Relaxed structures: Li2MnF6

The Li and Mn atoms of Li2MnF6 were arranged in different patterns on the sites that they share. All patterns used one cell of 18 atoms with 6 of these sites, and the atoms and the lattice relaxed.

Li2MnF6 (P-421m), spin-polarized, unstable to distortion according to a learned potential, relaxed in PBEsol (VASP):
{"group": "P-42_1m", "cell": {"a": 4.494, "c": 10.015}, "sites": [["F", "4e", 0.199, 0.699, 0.3017], ["F", "4e", 0.2027, 0.7027, 0.5632], ["F", "4e", 0.2192, 0.7192, 0.8996], ["Li", "2c", 0, 0.5, 0.0368], ["Li", "2c", 0, 0.5, 0.7873], ["Mn", "2c", 0, 0.5, 0.4214]]}

Li2MnF6 (Cmmm), spin-polarized, relaxed in PBEsol (VASP):
{"group": "Cmmm", "cell": {"a": 6.241, "b": 6.877, "c": 9.083}, "sites": [["F", "4g", 0.2112, 0, 0], ["F", "4j", 0, 0.3221, 0.5], ["F", "8n", 0, 0.3149, 0.203], ["F", "8o", 0.2117, 0, 0.3434], ["Li", "2b", 0, 0.5, 0], ["Li", "2d", 0, 0, 0.5], ["Li", "4k", 0, 0, 0.1387], ["Mn", "4l", 0, 0.5, 0.3346]]}
